Relaxed structures: Ba3Ta2TiO9

One point defect at a time was put into Ba3Ta2TiO9: Ta vacancy; Ti-on-Ta antisite. The perfect cell has 45 atoms. Its lattice was held, and the atoms relaxed.

Ba3Ta2TiO9 (P-3m1), relaxed in r2SCAN+SOC:
{"group": "P-3m1", "cell": {"a": 5.75, "c": 7.047}, "sites": [["Ba", "1a", 0, 0, 0], ["Ba", "2d", "1/3", "2/3", 0.3371], ["O", "3e", 0, 0.5, 0], ["O", "6i", 0.1677, 0.3354, 0.6681], ["Ta", "2d", "1/3", "2/3", 0.8278], ["Ti", "1b", 0, 0, 0.5]]}

A neutral Ta vacancy in Ba3Ta2TiO9 (P-3m1), 45-atom cell, relaxed in r2SCAN:
{"group": "R3", "cell": {"a": 9.961, "c": 21.147}, "sites": [["Ba", "3a", 0, 0, 0.2111], ["Ba", "3a", 0, 0, 0.5546], ["Ba", "3a", 0, 0, 0.8971], ["Ba", "9b", 0.0001, 0.3171, 0.1091], ["Ba", "9b", 0.017, 0.6675, 0.6692], ["O", "9b", 0.0046, 0.8392, 0.4432], ["O", "9b", 0.0047, 0.4936, 0.222], ["O", "9b", 0.0069, 0.1656, 0.3321], ["O", "9b", 0.1432, 0.6668, 0.7838], ["O", "9b", 0.1457, 0.4786, 0.663], ["O", "9b", 0.1602, 0.8222, 0.223], ["O", "9b", 0.1648, 0.1595, 0.7784], ["O", "9b", 0.1652, 0.3348, 0.8894], ["O", "9b", 0.1668, 0.0067, 0.667], ["Ta", "3a", 0, 0, 0.3891], ["Ta", "3a", 0, 0, 0.7257], ["Ta", "9b", 0.0011, 0.337, 0.9424], ["Ti", "9b", 0.0011, 0.6669, 0.1658]]}

A neutral Ta vacancy in Ba3Ta2TiO9 (P-3m1), 45-atom cell, relaxed in PBEsol:
{"group": "R3", "cell": {"a": 9.9, "c": 21.019}, "sites": [["Ba", "3a", 0, 0, 0.2106], ["Ba", "3a", 0, 0, 0.5545], ["Ba", "3a", 0, 0, 0.8974], ["Ba", "9b", 0.0001, 0.3161, 0.109], ["Ba", "9b", 0.0178, 0.6674, 0.6693], ["O", "9b", 0.0001, 0.8115, 0.1168], ["O", "9b", 0.0045, 0.8384, 0.4435], ["O", "9b", 0.0046, 0.4946, 0.2217], ["O", "9b", 0.0066, 0.1658, 0.3321], ["O", "9b", 0.1476, 0.4803, 0.6635], ["O", "9b", 0.1602, 0.8223, 0.2229], ["O", "9b", 0.1656, 0.1605, 0.7786], ["O", "9b", 0.1658, 0.3344, 0.8891], ["O", "9b", 0.1668, 0.0063, 0.667], ["Ta", "3a", 0, 0, 0.3893], ["Ta", "3a", 0, 0, 0.7256], ["Ta", "9b", 0.0011, 0.3371, 0.9424], ["Ti", "9b", 0.0003, 0.6675, 0.4991]]}

A neutral Ta vacancy in Ba3Ta2TiO9 (P-3m1), 45-atom cell, relaxed in r2SCAN+SOC:
{"group": "R3", "cell": {"a": 9.96, "c": 21.141}, "sites": [["Ba", "3a", 0, 0, 0.2305], ["Ba", "3a", 0, 0, 0.5445], ["Ba", "3a", 0, 0, 0.8879], ["Ba", "9b", 0.0001, 0.3171, 0.4424], ["Ba", "9b", 0.017, 0.6675, 0.0025], ["O", "9b", 0.0046, 0.8392, 0.7765], ["O", "9b", 0.0048, 0.4936, 0.5553], ["O", "9b", 0.007, 0.1657, 0.6654], ["O", "9b", 0.1432, 0.6667, 0.1172], ["O", "9b", 0.1457, 0.4785, 0.9964], ["O", "9b", 0.1602, 0.8222, 0.5564], ["O", "9b", 0.1648, 0.1595, 0.1117], ["O", "9b", 0.1651, 0.3348, 0.2228], ["O", "9b", 0.1668, 0.0067, 0.0004], ["Ta", "3a", 0, 0, 0.059], ["Ta", "3a", 0, 0, 0.7225], ["Ta", "9b", 0.0011, 0.3371, 0.2757], ["Ti", "9b", 0.0011, 0.6669, 0.4991]]}

A neutral Ti-on-Ta antisite in Ba3Ta2TiO9 (P-3m1), 45-atom cell, relaxed in r2SCAN:
{"group": "R3", "cell": {"a": 9.961, "c": 21.147}, "sites": [["Ba", "3a", 0, 0, 0.219], ["Ba", "3a", 0, 0, 0.5544], ["Ba", "3a", 0, 0, 0.8898], ["Ba", "9b", 0.0002, 0.6709, 0.0006], ["Ba", "9b", 0.0045, 0.3378, 0.7784], ["O", "9b", 0.0001, 0.833, 0.1114], ["O", "9b", 0.0001, 0.8347, 0.7773], ["O", "9b", 0.0005, 0.4989, 0.2226], ["O", "9b", 0.0007, 0.1666, 0.3333], ["O", "9b", 0.1643, 0.4976, 0.6662], ["O", "9b", 0.1654, 0.3335, 0.8894], ["O", "9b", 0.1655, 0.1652, 0.4438], ["O", "9b", 0.1659, 0.3336, 0.2227], ["O", "9b", 0.1664, 0.0006, 0.6667], ["Ta", "3a", 0, 0, 0.3904], ["Ta", "3a", 0, 0, 0.7246], ["Ta", "9b", 0.0017, 0.3346, 0.6097], ["Ti", "3a", 0, 0, 0.0584], ["Ti", "9b", 0.0006, 0.6696, 0.1658]]}

A neutral Ti-on-Ta antisite in Ba3Ta2TiO9 (P-3m1), 45-atom cell, relaxed in PBEsol:
{"group": "R3", "cell": {"a": 9.9, "c": 21.019}, "sites": [["Ba", "3a", 0, 0, 0.2188], ["Ba", "3a", 0, 0, 0.5543], ["Ba", "3a", 0, 0, 0.8897], ["Ba", "9b", 0.0002, 0.6711, 0.0006], ["Ba", "9b", 0.0048, 0.3381, 0.7785], ["O", "9b", 0.0001, 0.8332, 0.1113], ["O", "9b", 0.0002, 0.8337, 0.7776], ["O", "9b", 0.0004, 0.4999, 0.2223], ["O", "9b", 0.0004, 0.1667, 0.3333], ["O", "9b", 0.1654, 0.4987, 0.6665], ["O", "9b", 0.1663, 0.3335, 0.889], ["O", "9b", 0.1664, 0.3335, 0.2224], ["O", "9b", 0.1664, 0.1661, 0.4441], ["O", "9b", 0.1664, 0.0004, 0.6667], ["Ta", "3a", 0, 0, 0.3904], ["Ta", "3a", 0, 0, 0.7246], ["Ta", "9b", 0.0017, 0.3346, 0.6097], ["Ti", "3a", 0, 0, 0.0581], ["Ti", "9b", 0.0006, 0.6692, 0.1659]]}

A neutral Ti-on-Ta antisite in Ba3Ta2TiO9 (P-3m1), 45-atom cell, relaxed in r2SCAN+SOC:
{"group": "R3", "cell": {"a": 9.96, "c": 21.141}, "sites": [["Ba", "3a", 0, 0, 0.2231], ["Ba", "3a", 0, 0, 0.5524], ["Ba", "3a", 0, 0, 0.8877], ["Ba", "9b", 0.0002, 0.6709, 0.3339], ["Ba", "9b", 0.0045, 0.3378, 0.1117], ["O", "9b", 0.0001, 0.833, 0.4447], ["O", "9b", 0.0001, 0.8346, 0.1106], ["O", "9b", 0.0005, 0.4989, 0.556], ["O", "9b", 0.0007, 0.1666, 0.6666], ["O", "9b", 0.1643, 0.4975, 0.9996], ["O", "9b", 0.1655, 0.3335, 0.2227], ["O", "9b", 0.1655, 0.1653, 0.7771], ["O", "9b", 0.1659, 0.3336, 0.5561], ["O", "9b", 0.1664, 0.0006, 0], ["Ta", "3a", 0, 0, 0.0579], ["Ta", "3a", 0, 0, 0.7237], ["Ta", "9b", 0.0017, 0.3346, 0.943], ["Ti", "3a", 0, 0, 0.3917], ["Ti", "9b", 0.0006, 0.6696, 0.4991]]}
